Trigonal Mg4Te7O from first principles

This crystal was derived from MgO2 (Pa-3) by replacing 87.5% of the O by Te in an ordered pattern.

We optimised the atoms and lattice with plane-wave r2SCAN in VASP, keeping the symmetry. We then ran the hybrid HSE06 (VASP) on the result. For comparison we relaxed it with PBEsol (VASP) and the machine-learned potential PET-OMAD-S.

Computing times, on virtual CPUs of a shared Intel Xeon server
Method | k-points | One run
r2SCAN (VASP) | 4×4×4 | 4.3 min on 1 CPU
PBEsol (VASP) | 4×4×4 | 94 s on 1 CPU
SCAN (VASP) | 4×4×4 | 7.2 min on 1 CPU
rMS-RPBEl (VASP) | 4×4×4 | 5.4 min on 1 CPU
B1WC (VASP) | 3×3×3 | 8.1 min on 4 CPUs
HSE06 (VASP) | 3×3×3 | 10 min on 4 CPUs
PET-OMAD-S | n/a | under 1 s on 1 CPU
One run is the wall time to compute the 12-atom cell from scratch, at fixed geometry with those k-points, plus any analysis of its bands, orbitals and charges, which differs between methods. Semilocal runs correct the energies, forces and stresses of B1WC (VASP) and HSE06 (VASP) for a coarse k-mesh, and a single run's time leaves them out.

An atom moved by 0.8 Å as the cell relaxed, so its bonds may not be those that it was built with. Spin-orbit coupling is left out of the properties listed below, though the crystal holds Te. The HSE06 k-mesh is coarse, which can put its gap about 0.05 eV off.

data_Mg4Te7O
_symmetry_space_group_name_H-M 'R3'
_symmetry_Int_Tables_number 146
_cell_length_a 9.779
_cell_length_b 9.779
_cell_length_c 11.755
_cell_angle_alpha 90
_cell_angle_beta 90
_cell_angle_gamma 120
loop_
_atom_site_label
_atom_site_fract_x
_atom_site_fract_y
_atom_site_fract_z
Te1 0 0 0.4221
O1 0 0 0.6066
Te2 0.4186 0.0908 0.2016
Te3 0.2663 0.2542 0.1356
Mg1 0 0 0.0098
Mg2 0.2204 0.4297 0.3166

At 0 K, PBEsol finds it unstable against strain.

Property | r2SCAN | HSE06 | PBEsol | PET-OMAD-S
Band gap (eV) | 0.68 | 1.07 | 0.32 | n/a
Formation energy (eV/atom) | −0.806 | n/a | −0.693 | n/a
Volume per atom (Å³) | 27.04 | n/a | 26.11 | 25.98
Harmonic-mean electron mass (m_e) | 0.621 | 0.541 | 0.479 | n/a
Harmonic-mean hole mass (m_e) | 0.46 | 0.43 | 0.39 | n/a

In r2SCAN the gap is indirect; the valence edge is mainly Te p; the conduction edge is mainly Te p.